Relaxed structures from a DFT study of SnO2 (P42/mnm) with H on 1.04% of the O sites (5.7×10²⁰ cm⁻³); periodic array of neutral dopants, at the undoped r2SCAN lattice

They can include metastable forms, forms that only their symmetry keeps from distorting, and reference structures, such as a clean host or a free molecule. Many lattices were held, and may come from another functional.

A doped cell (1 H, 95 O and 48 Sn atoms), relaxed in r2SCAN on the undoped crystal's lattice:
144
Lattice="-9.5187 9.5187 0 -9.5187 -9.5187 0 9.5187 0 9.6027" pbc="T T T"
H -8.063 -8.063 0
O -10.972 -6.208 0
O -6.249 -6.249 0
Sn -14.276 -4.757 0
Sn -4.76 -4.76 0
Sn -9.529 -4.747 0
O -12.82 -3.302 0
O -8.06 -3.318 0
O -3.313 -3.313 0
O -15.726 -1.453 0
O -10.975 -1.457 0
O -6.21 -1.465 0
O -1.475 -1.475 0
Sn -0.054 -0.054 0
Sn -14.265 -0.01 0
Sn -9.519 0 0
Sn -4.761 -0.003 0
O -3.286 1.44 0
O -12.837 1.459 0
O -8.064 1.455 0
O -10.984 3.308 0
O -6.211 3.308 0
Sn -9.522 4.758 0
O -8.079 6.233 0
O -8.603 -5.727 1.582
O -5.698 -3.857 1.6
O -10.436 -3.839 1.606
Sn -11.897 -2.379 1.602
Sn -7.14 -2.381 1.6
Sn -2.395 -2.395 1.606
O -13.357 -0.918 1.606
O -8.595 -0.93 1.599
O -3.834 -0.932 1.598
O -15.245 0.915 1.582
O -10.448 0.923 1.599
O -5.681 0.925 1.599
O -0.877 0.959 1.577
Sn -11.9 2.378 1.6
Sn -7.137 2.382 1.594
Sn -2.382 2.388 1.598
O -13.376 3.82 1.6
O -8.593 3.838 1.599
O -3.832 3.837 1.598
O -10.45 5.684 1.598
O -5.682 5.687 1.598
Sn -7.131 7.137 1.598
O -8.56 8.642 1.577
Sn -7.102 -7.102 1.652
O -6.204 -6.204 3.229
Sn -9.52 -4.765 3.206
Sn -4.75 -4.75 3.21
O -8.061 -3.319 3.198
O -3.303 -3.303 3.21
O -10.97 -1.452 3.199
O -6.213 -1.461 3.201
O -1.448 -1.448 3.187
Sn -14.284 -0.001 3.206
Sn -9.518 0.001 3.197
Sn -4.759 -0.003 3.197
Sn 0.005 0.005 3.203
O -3.29 1.443 3.193
O -12.838 1.457 3.198
O -8.065 1.454 3.192
O 1.462 1.462 3.198
O -10.98 3.306 3.201
O -6.211 3.308 3.192
O -1.449 3.298 3.199
Sn -9.522 4.76 3.197
Sn -4.756 4.763 3.198
O -8.076 6.229 3.193
O -3.301 6.218 3.2
O -6.22 8.07 3.199
Sn -2.382 -7.142 4.802
O -3.832 -5.684 4.807
O -10.442 -3.832 4.803
O -5.684 -3.832 4.807
O -0.923 -3.832 4.799
Sn -11.89 -2.371 4.799
Sn -7.142 -2.382 4.802
Sn -2.371 -2.371 4.804
Sn 2.377 -2.382 4.801
O -13.351 -0.923 4.803
O -8.591 -0.92 4.803
O -3.832 -0.923 4.799
O 0.928 -0.92 4.8
O -10.439 0.928 4.803
O -5.686 0.926 4.798
O -0.92 0.928 4.8
O 3.833 0.926 4.805
Sn -7.139 2.38 4.778
Sn -2.382 2.377 4.801
Sn 2.38 2.38 4.825
O -8.592 3.833 4.798
O -3.832 3.834 4.796
O 0.926 3.833 4.805
O -5.684 5.687 4.796
O -3.29 -8.076 6.41
O -6.211 -6.211 6.411
O -1.449 -6.22 6.403
Sn -4.756 -4.756 6.405
Sn -0.001 -4.765 6.396
O -8.076 -3.29 6.41
O -3.301 -3.301 6.402
O 1.457 -3.319 6.404
O -1.452 -1.452 6.404
O 3.306 -1.462 6.402
O -10.966 -1.448 6.416
O -6.22 -1.449 6.403
Sn -9.514 0.005 6.4
Sn -4.765 -0.001 6.396
Sn 0.001 0.001 6.405
Sn 4.76 -0.003 6.405
O -8.056 1.462 6.405
O -3.319 1.457 6.404
O 1.454 1.454 6.411
O -6.204 3.314 6.374
O -1.462 3.306 6.402
Sn -4.75 4.769 6.392
Sn -0.003 4.76 6.405
O -3.303 6.216 6.393
O -0.877 -8.56 8.025
Sn -2.382 -7.131 8.005
O -3.832 -5.682 8.004
O 0.915 -5.727 8.021
O 3.82 -3.857 8.003
O -5.682 -3.832 8.004
O -0.918 -3.839 7.996
Sn -7.131 -2.382 8.005
Sn -2.379 -2.379 8.001
Sn 2.378 -2.381 8.002
O -8.56 -0.877 8.025
O -3.839 -0.918 7.996
O 0.923 -0.93 8.004
O 5.684 -0.932 8.004
O -5.727 0.915 8.021
O -0.93 0.923 8.004
O 3.838 0.925 8.004
Sn -7.102 2.417 7.951
Sn -2.381 2.378 8.002
Sn 2.382 2.382 8.009
O -3.857 3.82 8.003
O 0.925 3.838 8.004
O -0.932 5.684 8.004
Sn -2.395 7.124 7.996
